Relaxed structures: MgCdZn2S4

Films of MgCdZn2S4 with (11-20) faces were cut to different thicknesses. Each has the bulk's composition, and bare surfaces. Indices refer to the conventional cell of the ordered crystal (R3m). The in-plane lattice was held at the bulk's, and all atoms relaxed.

The (11-20) surface of MgCdZn2S4 (R3m), 3.9 Å film, relaxed in PBEsol (VASP):
16
Lattice="13.0785 0 0 -1.1731 6.6821 0 0 0 14.9585" pbc="T T F"
S 10.359 2.908 6.161
S 3.586 3.958 6.336
S 7.364 0.04 6.436
S -0.131 5.66 6.482
Zn 12.321 3.56 7.057
Mg 2.163 5.663 7.128
Cd 9.586 0.808 7.179
Zn 5.54 4.688 7.183
Zn 6.127 1.347 7.775
Mg 2.75 2.322 7.83
Cd 9 4.149 7.779
Zn 12.907 0.219 7.902
S 0.456 2.319 8.477
S 6.778 3.381 8.522
S 4.173 0.617 8.623
S 9.773 6.249 8.797

The (11-20) surface of MgCdZn2S4 (R3m), 5.9 Å film, relaxed in PBEsol (VASP):
24
Lattice="13.0785 0 0 -1.1731 6.6821 0 0 0 16.917" pbc="T T F"
S 10.231 3.051 6.233
S 3.535 3.85 6.36
S 7.208 0.113 6.453
S -0.199 5.73 6.466
Mg 2.159 5.74 6.737
Cd 9.553 0.766 6.773
Zn 12.293 3.597 6.926
Zn 5.533 4.664 6.959
S 4.067 0.59 8.459
Zn 6.386 0.985 8.459
S 0.449 2.366 8.459
Mg 2.943 2.758 8.459
S 6.737 3.368 8.459
Cd 9.261 3.819 8.459
S 9.783 6.28 8.459
Zn -0.96 6.667 8.459
Zn 12.293 3.597 9.991
Zn 5.533 4.664 9.959
Cd 9.553 0.766 10.144
Mg 2.159 5.74 10.18
S 7.208 0.113 10.464
S -0.199 5.73 10.451
S 3.535 3.85 10.557
S 10.231 3.051 10.684

The (11-20) surface of MgCdZn2S4 (R3m), 7.8 Å film, relaxed in PBEsol (VASP):
32
Lattice="13.0785 0 0 -1.1731 6.6821 0 0 0 18.8755" pbc="T T F"
S 10.272 2.998 6.118
S 3.523 3.924 6.303
S 7.216 0.125 6.476
S -0.227 5.7 6.509
Cd 9.543 0.796 6.891
Mg 2.117 5.739 6.868
Zn 12.265 3.567 6.99
Zn 5.481 4.708 7.06
Cd 9.185 3.866 8.198
Mg 2.886 2.743 8.295
Zn 6.362 1.056 8.394
Zn -1.046 6.676 8.415
S 4.059 0.629 8.521
S 0.436 2.347 8.474
S 6.7 3.411 8.507
S 9.728 6.283 8.561
S 10.314 2.942 10.315
S 7.287 0.07 10.369
S 3.473 3.97 10.354
S -0.15 5.688 10.402
Zn -0.46 3.335 10.461
Zn 5.775 4.397 10.482
Mg 2.3 6.084 10.58
Cd 9.771 0.525 10.678
Zn 6.067 1.367 11.815
Zn 12.852 0.226 11.886
Mg 2.704 2.398 12.007
Cd 8.957 4.137 11.984
S 0.36 2.359 12.367
S 6.629 3.466 12.4
S 4.11 0.583 12.573
S 9.686 6.339 12.757

The (11-20) surface of MgCdZn2S4 (R3m), 9.8 Å film, relaxed in PBEsol (VASP):
40
Lattice="13.0785 0 0 -1.1731 6.6821 0 0 0 20.834" pbc="T T F"
S 10.247 3.044 6.14
S 3.512 3.898 6.333
S 7.173 0.126 6.498
S -0.224 5.705 6.512
Cd 9.505 0.816 6.781
Mg 2.126 5.752 6.789
Zn 12.255 3.579 6.996
Zn 5.47 4.697 7.067
Cd 9.192 3.849 8.279
S 4.043 0.655 8.432
Zn 6.346 1.047 8.448
Mg 2.866 2.772 8.366
S 9.738 6.284 8.397
Zn -1.036 6.676 8.437
S 0.416 2.351 8.493
S 6.698 3.401 8.511
S 7.252 0.085 10.417
Cd 9.756 0.512 10.417
S 10.261 2.975 10.417
Zn -0.515 3.345 10.417
S 3.469 3.988 10.417
Zn 5.774 4.42 10.417
S -0.184 5.695 10.417
Mg 2.246 6.096 10.417
S 0.416 2.351 12.341
S 6.698 3.401 12.323
S 4.043 0.655 12.402
Zn 6.346 1.047 12.386
S 9.738 6.284 12.437
Zn -1.036 6.676 12.397
Mg 2.866 2.772 12.468
Cd 9.192 3.849 12.555
Zn 12.255 3.579 13.838
Zn 5.47 4.697 13.767
Mg 2.126 5.752 14.045
Cd 9.505 0.816 14.053
S 7.173 0.126 14.336
S -0.224 5.705 14.322
S 3.512 3.898 14.501
S 10.247 3.044 14.694
